Tetragonal Rh4AuIn3 from first principles

The starting structure is a calculated one from the Alexandria database (agm006072032).

Method
We optimised the atoms and lattice with plane-wave r2SCAN in VASP, keeping the symmetry. For comparison we relaxed it with PBEsol (VASP), the machine-learned potential PET-OMat-S and BEEF-vdW (VASP).

Computing times, on virtual CPUs of a shared Intel Xeon server
Method | k-points | One run
r2SCAN (VASP) | 8×8×6 | not given
r2SCAN (GPAW) | 8×8×6 | 2.8 min on 8 CPUs
PBEsol (VASP) | 8×8×6 | not given
BEEF-vdW (VASP) | 8×8×6 | not given
r2SCAN+rVV10 (VASP) | 8×8×6 | not given
PET-OMat-S | n/a | under 1 s on 1 CPU
PBEsol+DMFT (w2dynamics) | 8×8×6 | not given
One run is the wall time to compute the 8-atom cell from scratch, at fixed geometry with those k-points, plus any analysis of its bands, orbitals and charges, which differs between methods. DMFT's k-points and times are for primitive cells, which can have fewer atoms, and one run covers its bands and all the iterations of its loop.

BEEF-vdW is a GGA with nonlocal correlation for dispersion forces, fitted with surface chemistry in mind. The density of states is a broadened average over interpolated bands, and can be 20% or more from the value at the Fermi level itself.

Structure
The crystal is tetragonal (P4/mmm). Its primitive cell in fractional coordinates:
a, b, c = 4.514, 4.514, 6.401 Å; α, β, γ = 90°, 90°, 90°
Rh 0 0.5 0.2536
Rh 0 0.5 0.7464
Rh 0.5 0 0.2536
Rh 0.5 0 0.7464
In 0 0 0.5
In 0.5 0.5 0
In 0.5 0.5 0.5
Au 0 0 0

Properties
Method | Formation energy (eV/atom) | Volume per atom (Å³) | Bulk modulus (GPa) | Density of states at E_F (states/eV per atom)
r2SCAN | −0.365 | 16.30 | n/a | 0.50
PBEsol | −0.305 | 15.98 | n/a | 0.56
PET-OMat-S | −0.303 | 16.73 | 153 | n/a
BEEF-vdW | −0.304 | 17.04 | n/a | 0.55

It has no band gap in r2SCAN, and the states at the Fermi level are mainly Rh d. Dynamical mean-field theory (PBEsol+DMFT in w2dynamics; U = 4.5 eV and J = 0.67 eV on Rh d) describes the paramagnet at 600 K. Such results depend on U and J. The paramagnet is a Fermi liquid. It has a mass enhancement of 1.2 and no large unscreened d moment.

Stability
At 0 K, PET-OMat-S finds no imaginary vibration in a supercell of 64 atoms.